Mg2Zn3CdSe4Te2 (P1)

This crystal was derived from MgZn2Se2Te (Cm; itself made from ZnSe by substitution) by replacing 25% of the Zn by Cd in an ordered pattern.

How was it computed?
PBEsol: plane-wave DFT (our DFT code), gave the structure
G0W0@PBEsol: many-body GW (VASP), at the PBEsol geometry
PET-OMAD-S: machine-learned potential, relaxed for itself

Computing times, on virtual CPUs of a shared AMD EPYC server
Method | k-points | One run
PBEsol (our DFT code) | 5×5×4 | 2.5 min on 1 CPU
r2SCAN (our DFT code) | 5×5×4 | 82 s on 2 CPUs
TASK (GPAW) | 5×5×4 | not given
sX-LDA (VASP) | 3×3×2 | not given
HSE06 (our DFT code) | 3×3×2 | 71 s on 2 CPUs
G0W0@PBEsol (VASP) | 2×2×2 | not given
PET-OMAD-S | n/a | under 1 s on 1 CPU
One run is the wall time to compute the 12-atom cell from scratch, at fixed geometry with those k-points, plus any analysis of its bands, orbitals and charges, which differs between methods.

The G0W0@PBEsol gap is rough, as its basis and k-mesh aren't fully converged. Spin-orbit coupling is left out of the properties listed below, though the crystal holds Te.

What does the calculation predict?
Method | Band gap (eV) | Formation energy (eV/atom) | Volume per atom (Å³) | Mean static permittivity
PBEsol | 1.31 | −0.723 | 26.43 | 9.7
G0W0@PBEsol | 2.36 | n/a | n/a | n/a
PET-OMAD-S | n/a | −0.725 | 26.46 | n/a

In PBEsol the gap is direct in this ordered cell; the valence edge is mainly Te p and Se p. TASK in the program GPAW disagrees on the band gap, giving 3.02 eV. r2SCAN in our DFT code disagrees on the formation energy, giving −0.921 eV/atom.

What is known of its stability?
At 0 K, PBEsol finds no imaginary vibration at the zone centre.

Where are the atoms?
Triclinic, P1 (No. 1), with a = 7.273 Å, b = 7.282 Å, c = 7.308 Å, α = 99.6°, β = 99.5°, γ = 119.7°
Mg (0.980, 0.002, 0.010), (0.485, 0.500, 0.506)
Cd (0.334, 0.655, 0.006)
Zn (0.834, 0.156, 0.504), (0.682, 0.340, 0.988), (0.177, 0.845, 0.490)
Se (0.632, 0.615, 0.877), (0.115, 0.119, 0.383), (0.944, 0.282, 0.861), (0.466, 0.807, 0.389)
Te (0.804, 0.457, 0.368), (0.297, 0.972, 0.868)